Relaxed structures: TaRu5Si4

Films of TaRu5Si4 with (110) faces were cut to different thicknesses. Each has the bulk's composition, and bare surfaces. Indices refer to the conventional cell of the ordered crystal (P4/mmm). The in-plane lattice was held at the bulk's, and all atoms relaxed.

The (110) surface of TaRu5Si4 (P4/mmm), 4.1 Å film, relaxed in r2SCAN:
20
Lattice="15.3725 0 0 0 4.1121 0 0 0 15.0568" pbc="T T F"
Ta 0 2.056 6.37
Ru 4.599 0 6.543
Ru 7.686 0 6.535
Ru 10.774 0 6.543
Si 3.107 2.056 6.492
Si 12.265 2.056 6.492
Ru 1.595 0 6.569
Ru 13.778 0 6.569
Si 6.142 2.056 6.612
Si 9.231 2.056 6.612
Si 6.142 0 8.444
Si 9.231 0 8.444
Ru 1.595 2.056 8.488
Ru 4.599 2.056 8.514
Ru 7.686 2.056 8.522
Ru 10.774 2.056 8.514
Ru 13.778 2.056 8.488
Si 3.107 0 8.564
Si 12.265 0 8.564
Ta 0 0 8.686

The (110) surface of TaRu5Si4 (P4/mmm), 4.1 Å film, relaxed in PBEsol:
20
Lattice="15.3279 0 0 0 4.1048 0 0 0 15.0568" pbc="T T F"
Ta 0 2.052 6.376
Ru 4.588 0 6.544
Ru 7.664 0 6.538
Ru 10.74 0 6.544
Si 3.114 2.052 6.484
Si 12.214 2.052 6.484
Ru 1.592 0 6.58
Ru 13.736 0 6.58
Si 6.129 2.052 6.599
Si 9.199 2.052 6.599
Si 6.129 0 8.458
Si 9.199 0 8.458
Ru 1.592 2.052 8.477
Ru 4.588 2.052 8.513
Ru 7.664 2.052 8.519
Ru 10.74 2.052 8.513
Ru 13.736 2.052 8.477
Si 3.114 0 8.573
Si 12.214 0 8.573
Ta 0 0 8.681

The (110) surface of TaRu5Si4 (P4/mmm), 6.2 Å film, relaxed in r2SCAN:
30
Lattice="15.3725 0 0 0 4.1121 0 0 0 17.1135" pbc="T T F"
Ta 0 2.056 6.259
Si 3.088 2.056 6.399
Si 12.285 2.056 6.399
Ru 1.686 0 6.553
Ru 4.654 0 6.606
Ru 7.686 0 6.617
Ru 10.718 0 6.606
Ru 13.686 0 6.553
Si 6.126 2.056 6.555
Si 9.247 2.056 6.555
Ta 0 0 8.557
Si 3.171 0 8.557
Si 6.166 0 8.557
Si 9.206 0 8.557
Si 12.202 0 8.557
Ru 1.571 2.056 8.557
Ru 4.57 2.056 8.557
Ru 7.686 2.056 8.557
Ru 10.803 2.056 8.557
Ru 13.801 2.056 8.557
Ru 4.654 0 10.507
Ru 7.686 0 10.496
Ru 10.718 0 10.507
Ru 1.686 0 10.56
Ru 13.686 0 10.56
Si 6.126 2.056 10.558
Si 9.247 2.056 10.558
Si 3.088 2.056 10.714
Si 12.285 2.056 10.714
Ta 0 2.056 10.855

The (110) surface of TaRu5Si4 (P4/mmm), 6.2 Å film, relaxed in PBEsol:
30
Lattice="15.3279 0 0 0 4.1048 0 0 0 17.1135" pbc="T T F"
Ta 0 2.052 6.287
Si 3.109 2.052 6.406
Si 12.219 2.052 6.406
Si 6.128 2.052 6.536
Si 9.2 2.052 6.536
Ru 1.698 0 6.566
Ru 4.662 0 6.61
Ru 7.664 0 6.621
Ru 10.666 0 6.61
Ru 13.63 0 6.566
Ta 0 0 8.557
Si 3.165 0 8.557
Si 6.152 0 8.557
Si 9.176 0 8.557
Si 12.163 0 8.557
Ru 1.558 2.052 8.557
Ru 4.53 2.052 8.557
Ru 7.664 2.052 8.557
Ru 10.798 2.052 8.557
Ru 13.769 2.052 8.557
Ru 1.698 0 10.548
Ru 4.662 0 10.504
Ru 7.664 0 10.493
Ru 10.666 0 10.504
Ru 13.63 0 10.548
Si 6.128 2.052 10.578
Si 9.2 2.052 10.578
Si 3.109 2.052 10.708
Si 12.219 2.052 10.708
Ta 0 2.052 10.826

The (110) surface of TaRu5Si4 (P4/mmm), 8.2 Å film, relaxed in r2SCAN:
40
Lattice="15.3725 0 0 0 4.1121 0 0 0 19.1703" pbc="T T F"
Ta 0 2.056 6.24
Si 3.109 2.056 6.353
Si 12.264 2.056 6.353
Ru 1.705 0 6.536
Ru 13.667 0 6.536
Si 6.143 2.056 6.547
Si 9.23 2.056 6.547
Ru 4.646 0 6.606
Ru 7.686 0 6.608
Ru 10.726 0 6.606
Ta 0 0 8.464
Si 3.197 0 8.529
Si 6.175 0 8.526
Si 9.197 0 8.526
Si 12.175 0 8.529
Ru 1.719 2.056 8.544
Ru 13.653 2.056 8.544
Ru 4.691 2.056 8.614
Ru 7.686 2.056 8.611
Ru 10.681 2.056 8.614
Ru 1.719 0 10.627
Ru 4.691 0 10.556
Ru 7.686 0 10.559
Ru 10.681 0 10.556
Ru 13.653 0 10.627
Si 3.197 2.056 10.641
Si 6.175 2.056 10.645
Si 9.197 2.056 10.645
Si 12.175 2.056 10.641
Ta 0 2.056 10.707
Si 6.143 0 12.623
Si 9.23 0 12.623
Ru 1.705 2.056 12.635
Ru 4.646 2.056 12.565
Ru 7.686 2.056 12.562
Ru 10.726 2.056 12.565
Ru 13.667 2.056 12.635
Si 3.109 0 12.817
Si 12.264 0 12.817
Ta 0 0 12.93

The (110) surface of TaRu5Si4 (P4/mmm), 8.2 Å film, relaxed in PBEsol:
40
Lattice="15.3279 0 0 0 4.1048 0 0 0 19.1703" pbc="T T F"
Ta 0 2.052 6.281
Si 3.126 2.052 6.374
Si 12.202 2.052 6.374
Ru 1.71 0 6.549
Ru 13.618 0 6.549
Si 6.141 2.052 6.529
Si 9.187 2.052 6.529
Ru 4.647 0 6.604
Ru 7.664 0 6.606
Ru 10.68 0 6.604
Ta 0 0 8.473
Si 3.194 0 8.53
Si 6.162 0 8.527
Si 9.166 0 8.527
Si 12.134 0 8.53
Ru 1.709 2.052 8.547
Ru 13.619 2.052 8.547
Ru 4.669 2.052 8.609
Ru 7.664 2.052 8.611
Ru 10.659 2.052 8.609
Ru 1.709 0 10.623
Ru 4.669 0 10.561
Ru 7.664 0 10.56
Ru 10.659 0 10.561
Ru 13.619 0 10.623
Si 3.194 2.052 10.641
Si 6.162 2.052 10.644
Si 9.166 2.052 10.644
Si 12.134 2.052 10.641
Ta 0 2.052 10.697
Si 6.141 0 12.642
Si 9.187 0 12.642
Ru 1.71 2.052 12.621
Ru 4.647 2.052 12.567
Ru 7.664 2.052 12.564
Ru 10.68 2.052 12.567
Ru 13.618 2.052 12.621
Si 3.126 0 12.797
Si 12.202 0 12.797
Ta 0 0 12.89
